Crystal record: LaZnAs (P3m1)

LaZnAs was modelled from LaAuAs (P3m1) by replacing Au by Zn.

We optimised the atoms and lattice with plane-wave PBEsol, keeping the symmetry.

Computing times, on virtual CPUs of a shared Intel Xeon server
Method | k-points | One run
PBEsol | 9×9×9 | 47 s on 1 CPU
r2SCAN | 9×9×9 | 62 s on 1 CPU
HSE06 | 7×7×7 | 83 s on 2 CPUs
HISS+SOC | 7×7×7 | 4 min on 6 CPUs
One run is the wall time to compute the 3-atom cell from scratch, at fixed geometry with those k-points, plus any analysis of its bands, orbitals and charges, which differs between methods.

The plasma energy is the unscreened one, from the bands' slopes on the Fermi surface, which was sampled on a fine grid of its own, and not on the k-mesh. It is not the plasmon's energy, which is shifted by transitions between bands. Among metals that have been measured, Drude fits to optical data mostly come within 10% of such values for simple and noble metals. They are up to about 40% lower for transition metals and their compounds, and lower still for strongly correlated ones. The mean over directions is a root mean square, and can be far from the value in any one direction: here the values in the basal plane and along c differ by a factor of up to 1.6. The product ρλ of resistivity and mean free path follows from the Fermi surface alone, which was sampled on a fine grid of its own, and not on the k-mesh. It assumes one mean free path λ for all electrons, and gives neither ρ nor λ by itself. The smaller it is, the less resistivity a thin film's or wire's surfaces add. As a guide to real films it is rough: among metals that have been measured, fits to resistivity against thickness match it for some, and are larger for most, at times tenfold. The mean over directions is a harmonic one, and can be far from the value in any one direction: here the values in the basal plane and along c differ by a factor of up to 2.3.

data_LaZnAs
_symmetry_space_group_name_H-M 'P3m1'
_symmetry_Int_Tables_number 156
_cell_length_a 4.233
_cell_length_b 4.233
_cell_length_c 4.258
_cell_angle_alpha 90
_cell_angle_beta 90
_cell_angle_gamma 120
loop_
_atom_site_label
_atom_site_fract_x
_atom_site_fract_y
_atom_site_fract_z
As1 0.6667 0.3333 0.5403
La1 0 0 0.0106
Zn1 0.3333 0.6667 0.44

At 0 K, PBEsol finds no imaginary vibration in a supercell of 144 atoms, though the machine-learned potential SevenNet-0 finds a vibration that is very soft or unstable.

Method | Formation energy (eV/atom) | Volume per atom (Å³) | Drude plasma energy (mean over directions), in eV | Resistivity times mean free path, ρλ (mean over directions), in 10⁻¹⁶ Ω m²
PBEsol | −0.869 | 22.03 | 1.70 | 82.4

It has no band gap in PBEsol. It has none in HSE06 or HISS+SOC either.